Crystal record: Na2AgRhCl6 (Fm-3m)

This crystal was built from Rb2AgRhCl6 (Fm-3m) by replacing Rb by Na.

How was it computed?
The geometry is from HSE06 (VASP, 450 eV cutoff) under symmetry constraints. Single-point runs followed with SCAN (VASP). Values from r2SCAN (VASP) and the machine-learned potential PET-OMAD-S follow a separate relaxation.

Computing times, on virtual CPUs of a shared Intel Xeon server
Method | k-points | One run
HSE06 (VASP) | 3×3×3 | not given
r2SCAN (VASP) | 5×5×5 | not given
SCAN (VASP) | 5×5×5 | not given
OFR2 (VASP) | 5×5×5 | not given
PET-OMAD-S | n/a | under 1 s on 1 CPU
PBEsol+DMFT (w2dynamics) | 6×6×6 | 9 min on 8 CPUs
One run is the wall time to compute the 10-atom cell from scratch, at fixed geometry with those k-points, plus any analysis of its bands, orbitals and charges, which differs between methods. Semilocal runs correct the energies, forces and stresses of HSE06 (VASP) for a coarse k-mesh, and a single run's time leaves them out. DMFT's k-points and times are for primitive cells, which can have fewer atoms, and one run covers its bands and all the iterations of its loop.

A machine-learned potential finds that this structure, once disturbed, distorts and gains at least 98 meV per atom. The HSE06 k-mesh is coarse, which can put its gap about 0.05 eV off.

Where are the atoms?
Cubic, Fm-3m (No. 225), with a = 9.945 Å
Cl 24e (0, 0, 0.265)
Na 8c (1/4, 1/4, 1/4)
Rh 4b (0, 0, 1/2)
Ag 4a (0, 0, 0)

Ag has 6 Cl at 2.64 Å; Rh has 6 Cl at 2.33 Å.

What does the calculation predict?
Property | HSE06 | r2SCAN | PET-OMAD-S | SCAN
Band gap (eV) | 2.36 | 1.05 | n/a | 1.24
Formation energy (eV/atom) | −1.104 | −1.175 | −0.987 | n/a
Volume per atom (Å³) | 24.59 | 24.19 | 23.61 | n/a
Harmonic-mean electron mass (m_e) | 0.428 | 0.461 | n/a | 0.441
Harmonic-mean hole mass (m_e) | 2.27 | 2.26 | n/a | 2.30

In HSE06 the gap is direct. Local-orbital LDA in the program SIESTA disagrees on the band gap, giving 0.40 eV. Dynamical mean-field theory (PBEsol+DMFT in w2dynamics; U = 4.5 eV and J = 0.67 eV on Rh d; a static U of 4 eV on Cl p) describes the paramagnet at 600 K. Such results depend on U and J, and a gap is typically 0.6 eV off. The paramagnet is an insulator, whose states are 53% Rh d just below the gap and 54% just above. It has a gap of about 1.4 eV and no large unscreened d moment.

What is known of its stability?
At 0 K, PET-OMAD-S finds it unstable, with imaginary vibration at the zone centre (down to 93i cm⁻¹).